Relaxed structures: TiTaSi2

In TiTaSi2, every Ti atom was replaced by Zr, Nb or Hf. Each began in the structure of TiTaSi2, and the atoms and the lattice relaxed within its symmetry.

HfTaSi2 (Pmm2), held on the lattice of TiTaSi2, relaxed in PBEsol (VASP):
{"group": "Pmm2", "cell": {"a": 3.517, "b": 3.77, "c": 4.48}, "sites": [["Hf", "1a", 0, 0, 0.9492], ["Si", "1b", 0, 0.5, 0.4494], ["Si", "1d", 0.5, 0.5, 0.9493], ["Ta", "1c", 0.5, 0, 0.4492]]}
